Relaxed structures: SiSe2

The crystal structure of SiSe2 was changed from P6222 to P3121 or P42/mnm. The composition was held, and the atoms and the lattice relaxed within each structure's symmetry.

SiSe2 (P3121), relaxed in r2SCAN (VASP):
{"group": "P3_121", "cell": {"a": 6.069, "c": 7.254}, "sites": [["Se", "6c", 0.0485, 0.6836, 0.4026], ["Si", "3a", 0, 0.455, "2/3"]]}

SiSe2 (P3121), relaxed in PBE (GPAW):
{"group": "P3_121", "cell": {"a": 6.137, "c": 7.317}, "sites": [["Se", "6c", 0.0494, 0.6827, 0.4004], ["Si", "3a", 0, 0.4565, "2/3"]]}

SiSe2 (P42/mnm), unstable to distortion according to a learned potential, relaxed in r2SCAN (VASP):
{"group": "P4_2/mnm", "cell": {"a": 6.117, "c": 3.514}, "sites": [["Se", "4f", 0.1863, 0.8137, 0.5], ["Si", "2a", 0, 0, 0]]}

SiSe2 (P42/mnm), unstable to distortion according to a learned potential, relaxed in PBE (GPAW):
{"group": "P4_2/mnm", "cell": {"a": 6.123, "c": 3.556}, "sites": [["Se", "4f", 0.1887, 0.8113, 0.5], ["Si", "2a", 0, 0, 0]]}
